FeTeS (P21/c)

The starting structure is that of FeTe2 (Pa-3), with half of the Te replaced by S in one ordered arrangement.

Method
PBE: plane-wave DFT (VASP), gave the structure
MACE-MPA-0: machine-learned potential, relaxed for itself

Computing times, on virtual CPUs of a shared server
Method | k-points | One run
PBE (VASP) | 6×5×5 | 5.1 min on 1 CPU
MACE-MPA-0 | n/a | under 1 s on 1 CPU
One run is the wall time to compute the 12-atom cell from scratch, at fixed geometry with those k-points, plus any analysis of its bands, orbitals and charges, which differs between methods.

The density of states is a broadened average over interpolated bands, and can be 20% or more from the value at the Fermi level itself. The orbitals' densities at the program's own Fermi level add up to more than the PBE density of states. Two such values in three are over 10% too low, and some by half. The properties listed below are for a state with no moment on Fe. The formation energy's elemental references include the S8 molecule.

Properties
Formation energy (eV/atom): PBE gives −0.078, MACE-MPA-0 gives −0.090
Volume per atom (Å³): PBE gives 17.30, MACE-MPA-0 gives 16.50
Bulk modulus (GPa): PBE gives 111, MACE-MPA-0 gives 93
Density of states within 0.4 eV of E_F (states/eV per atom): PBE gives 0.54
Shear modulus (GPa): PBE gives 70, MACE-MPA-0 gives 58
Debye temperature from elasticity (K): PBE gives 407, MACE-MPA-0 gives 366
Highest phonon at Γ (cm⁻¹): PBE gives 336, MACE-MPA-0 gives 346

It has no band gap in PBE, and the states at the Fermi level are mainly Fe d.

Stability
At 0 K, PBE finds no imaginary vibration at the zone centre.

Structure
The crystal is monoclinic (P21/c). Its primitive cell in POSCAR format:
FeTeS
1.0
5.8835 0 -0.2449
0 5.9263 0
-0.2446 0 5.9642
S Fe Te
4 4 4
Direct
0.1357 0.8732 0.3723
0.8643 0.3732 0.1277
0.8643 0.1268 0.6277
0.1357 0.6268 0.8723
0 0.5 0.5
0.5 0.5 0
0.5 0 0.5
0 0 0
0.3619 0.1305 0.8564
0.6381 0.6305 0.6436
0.6381 0.8695 0.1436
0.3619 0.3695 0.3564